Relaxed structures: Dy2CuGa

A uniaxial stress strained Dy2CuGa along [001]. Positive strain is tensile. The atoms and the rest of the lattice relaxed, so that the only stress is the imposed one.

Dy2CuGa (P4/mmm), spin-polarized, not the ground state, relaxed in HSE06:
{"group": "P4/mmm", "cell": {"a": 3.496, "c": 7.218}, "sites": [["Cu", "1c", 0.5, 0.5, 0], ["Dy", "2g", 0, 0, 0.241], ["Ga", "1d", 0.5, 0.5, 0.5]]}

Dy2CuGa (P4/mmm), -0.75% uniaxial strain along [001], spin-polarized, not the ground state, relaxed in PBEsol:
{"group": "P4/mmm", "cell": {"a": 3.461, "c": 7.003}, "sites": [["Cu", "1c", 0.5, 0.5, 0], ["Dy", "2g", 0, 0, 0.2406], ["Ga", "1d", 0.5, 0.5, 0.5]]}

Dy2CuGa (P4/mmm), -0.75% uniaxial strain along [001], spin-polarized, not the ground state, relaxed in HSE06:
{"group": "P4/mmm", "cell": {"a": 3.506, "c": 7.166}, "sites": [["Cu", "1c", 0.5, 0.5, 0], ["Dy", "2g", 0, 0, 0.2408], ["Ga", "1d", 0.5, 0.5, 0.5]]}

Dy2CuGa (P4/mmm), -1.5% uniaxial strain along [001], spin-polarized, not the ground state, relaxed in PBEsol:
{"group": "P4/mmm", "cell": {"a": 3.471, "c": 6.95}, "sites": [["Cu", "1c", 0.5, 0.5, 0], ["Dy", "2g", 0, 0, 0.2408], ["Ga", "1d", 0.5, 0.5, 0.5]]}

Dy2CuGa (P4/mmm), -1.5% uniaxial strain along [001], spin-polarized, not the ground state, relaxed in HSE06:
{"group": "P4/mmm", "cell": {"a": 3.514, "c": 7.112}, "sites": [["Cu", "1c", 0.5, 0.5, 0], ["Dy", "2g", 0, 0, 0.2406], ["Ga", "1d", 0.5, 0.5, 0.5]]}

Dy2CuGa (P4/mmm), -2.25% uniaxial strain along [001], spin-polarized, not the ground state, relaxed in PBEsol:
{"group": "P4/mmm", "cell": {"a": 3.481, "c": 6.897}, "sites": [["Cu", "1c", 0.5, 0.5, 0], ["Dy", "2g", 0, 0, 0.241], ["Ga", "1d", 0.5, 0.5, 0.5]]}

Dy2CuGa (P4/mmm), -2.25% uniaxial strain along [001], spin-polarized, not the ground state, relaxed in HSE06:
{"group": "P4/mmm", "cell": {"a": 3.522, "c": 7.057}, "sites": [["Cu", "1c", 0.5, 0.5, 0], ["Dy", "2g", 0, 0, 0.2403], ["Ga", "1d", 0.5, 0.5, 0.5]]}

Dy2CuGa (P4/mmm), -2.25% uniaxial strain along [001], other dimensions held, spin-polarized, not the ground state, relaxed in PBEsol:
{"group": "P4/mmm", "cell": {"a": 3.452, "c": 6.897}, "sites": [["Cu", "1c", 0.5, 0.5, 0], ["Dy", "2g", 0, 0, 0.2409], ["Ga", "1d", 0.5, 0.5, 0.5]]}

Dy2CuGa (P4/mmm), -2.25% uniaxial strain along [001], other dimensions held, spin-polarized, not the ground state, relaxed in HSE06:
{"group": "P4/mmm", "cell": {"a": 3.495, "c": 7.057}, "sites": [["Cu", "1c", 0.5, 0.5, 0], ["Dy", "2g", 0, 0, 0.2414], ["Ga", "1d", 0.5, 0.5, 0.5]]}
